Relaxed structures: In3Ga3S8

One point defect at a time was put into In3Ga3S8: S vacancy (site 2 of 4); Ga vacancy (6-fold site); In vacancy (4-fold site). The perfect cell has 28 atoms. Its lattice was held, and the atoms relaxed.

In3Ga3S8 (Imm2), relaxed in r2SCAN:
{"group": "Imm2", "cell": {"a": 7.356, "b": 7.736, "c": 10.558}, "sites": [["Ga", "2b", 0, 0.5, 0.2373], ["Ga", "4c", 0.2451, 0, 0.1235], ["In", "2a", 0, 0, 0.5154], ["In", "4d", 0, 0.2483, 0.8766], ["S", "4c", 0.2397, 0.5, 0.8628], ["S", "4c", 0.2476, 0, 0.881], ["S", "4d", 0, 0.2316, 0.1253], ["S", "4d", 0, 0.281, 0.6295]]}

In3Ga3S8 (Imm2), relaxed in PBEsol:
{"group": "Imm2", "cell": {"a": 7.322, "b": 7.698, "c": 10.502}, "sites": [["Ga", "2b", 0, 0.5, 0.2377], ["Ga", "4c", 0.2449, 0, 0.1233], ["In", "2a", 0, 0, 0.5157], ["In", "4d", 0, 0.2484, 0.8765], ["S", "4c", 0.2397, 0.5, 0.8618], ["S", "4c", 0.2472, 0, 0.882], ["S", "4d", 0, 0.2297, 0.1257], ["S", "4d", 0, 0.2831, 0.629]]}

A neutral S vacancy (site 2 of 4) in In3Ga3S8 (Imm2), 28-atom cell, relaxed in r2SCAN:
27
Lattice="-7.3563 0 0 0 -7.7359 0 0 0 10.5585" pbc="T T T"
In -3.678 -4.104 0.338
S 0 -1.759 1.322
S 0 -5.739 1.374
S -3.678 -1.721 1.386
Ga -5.51 -0.082 1.473
Ga -1.847 -0.082 1.473
Ga 0 -3.786 2.635
In -3.678 -5.703 2.811
S -5.412 -7.668 3.948
S -1.944 -7.668 3.948
S -5.451 -3.895 3.992
S -1.906 -3.895 3.992
In -3.678 -1.888 4.006
In 0 -0.066 5.446
S -3.678 -5.651 6.566
S 0 -2.274 6.64
S -3.678 -2.139 6.613
S 0 -5.59 6.687
Ga -5.445 -3.984 6.651
Ga -1.912 -3.984 6.651
Ga -3.678 -7.661 7.837
S -5.575 -3.829 9.109
S -1.782 -3.829 9.109
In 0 -1.902 9.216
S -5.539 -7.684 9.31
S -1.817 -7.684 9.31
In 0 -5.72 9.334

A neutral S vacancy (site 2 of 4) in In3Ga3S8 (Imm2), 28-atom cell, relaxed in PBEsol:
27
Lattice="-7.3217 0 0 0 -7.6978 0 0 0 10.5016" pbc="T T T"
In -3.661 -4.103 0.375
S 0 -1.8 1.305
S 0 -5.793 1.372
S -3.661 -1.67 1.363
Ga -5.54 -0.117 1.425
Ga -1.782 -0.117 1.425
Ga 0 -3.814 2.632
In -3.661 -5.63 2.9
S -5.396 -7.583 3.855
S -1.926 -7.583 3.855
S -5.424 -3.842 3.992
S -1.897 -3.842 3.992
In -3.661 -1.831 3.983
In 0 -0.062 5.407
S -3.661 -5.636 6.492
S 0 -5.562 6.647
Ga -5.409 -3.964 6.61
Ga -1.913 -3.964 6.61
S 0 -2.263 6.6
S -3.661 -2.119 6.576
Ga -3.661 -7.63 7.791
S -5.537 -3.818 9.069
S -1.785 -3.818 9.069
In 0 -1.902 9.153
S -5.513 -7.643 9.323
S -1.809 -7.643 9.323
In 0 -5.693 9.273

A neutral Ga vacancy (6-fold site) in In3Ga3S8 (Imm2), 28-atom cell, relaxed in r2SCAN:
27
Lattice="-7.3563 0 0 0 -7.7359 0 0 0 10.5585" pbc="T T T"
In -3.481 -3.868 0.215
S -3.713 -6.046 1.322
S -3.713 -1.69 1.322
Ga -1.89 0 1.324
S -0.057 -5.886 1.372
S -0.057 -1.85 1.372
Ga -0.155 -3.868 2.481
S -1.98 0 3.838
In -3.805 -5.806 3.86
In -3.805 -1.93 3.86
S -5.483 0 3.907
S -5.591 -3.868 4.01
S -1.947 -3.868 4.055
In -0.022 0 5.416
S -3.656 -5.596 6.559
Ga -5.497 -3.868 6.586
Ga -1.852 -3.868 6.592
S -3.656 -2.14 6.559
S -0.022 -5.543 6.688
S -0.022 -2.193 6.688
Ga -3.581 0 7.808
S -5.476 -3.868 9.122
S -1.656 -3.868 9.066
S -5.493 0 9.079
In -7.201 -5.801 9.385
In -7.201 -1.935 9.385
S -1.713 0 9.365

A neutral Ga vacancy (6-fold site) in In3Ga3S8 (Imm2), 28-atom cell, relaxed in PBEsol:
27
Lattice="-7.3217 0 0 0 -7.6978 0 0 0 10.5016" pbc="T T T"
In -3.455 -3.849 0.228
S -3.715 -6.038 1.305
S -3.715 -1.66 1.305
Ga -1.872 0 1.319
S -0.042 -5.881 1.375
S -0.042 -1.817 1.375
Ga -0.163 -3.849 2.462
In -3.792 -5.78 3.839
In -3.792 -1.918 3.839
S -5.477 0 3.812
S -1.974 0 3.819
S -5.57 -3.849 4.002
S -1.951 -3.849 4.036
In -0.004 0 5.379
S -3.641 -5.573 6.521
S -3.641 -2.125 6.521
Ga -5.474 -3.849 6.551
Ga -1.844 -3.849 6.55
S -0.016 -5.515 6.657
S -0.016 -2.183 6.657
Ga -3.571 0 7.769
S -1.639 -3.849 9.015
S -5.442 -3.849 9.069
S -5.451 0 9.09
In -7.165 -5.773 9.335
In -7.165 -1.925 9.335
S -1.701 0 9.309

A neutral In vacancy (4-fold site) in In3Ga3S8 (Imm2), 28-atom cell, relaxed in r2SCAN:
27
Lattice="-7.3563 0 0 0 -7.7359 0 0 0 10.5585" pbc="T T T"
In -3.678 -3.868 0.075
S -3.678 -6.018 1.347
S 0 -5.973 1.274
S 0 -1.763 1.274
S -3.678 -1.718 1.347
Ga -5.557 0 1.484
Ga -1.799 0 1.484
Ga 0 -3.868 2.651
S -5.515 0 3.817
S -1.841 0 3.817
In -3.678 -5.95 4.006
S -5.445 -3.868 4.046
S -1.912 -3.868 4.046
In -3.678 -1.786 4.006
S -3.678 -5.633 6.601
S 0 -5.593 6.597
Ga -5.722 -3.868 6.551
Ga -1.634 -3.868 6.551
S -3.678 -2.103 6.601
S 0 -2.143 6.597
Ga -3.678 0 7.789
In 0 -5.845 9.136
S -5.614 -3.868 9.11
S -1.742 -3.868 9.11
In 0 -1.891 9.136
S -5.523 0 9.325
S -1.834 0 9.325

A neutral In vacancy (4-fold site) in In3Ga3S8 (Imm2), 28-atom cell, relaxed in PBEsol:
27
Lattice="-7.3217 0 0 0 -7.6978 0 0 0 10.5016" pbc="T T T"
In -3.661 -3.849 0.073
S -3.661 -5.993 1.341
S 0 -5.932 1.266
S 0 -1.765 1.266
S -3.661 -1.705 1.341
Ga -5.526 0 1.457
Ga -1.796 0 1.457
Ga 0 -3.849 2.633
S -5.503 0 3.796
S -1.819 0 3.796
In -3.661 -5.925 3.985
S -5.409 -3.849 4.023
S -1.913 -3.849 4.023
In -3.661 -1.772 3.985
Ga -5.685 -3.849 6.514
Ga -1.637 -3.849 6.514
S -3.661 -5.58 6.571
S 0 -5.576 6.553
S -3.661 -2.118 6.571
S 0 -2.122 6.553
Ga -3.661 0 7.753
S -5.59 -3.849 9.048
S -1.732 -3.849 9.048
In 0 -5.814 9.087
In 0 -1.884 9.087
S -5.5 0 9.311
S -1.822 0 9.311
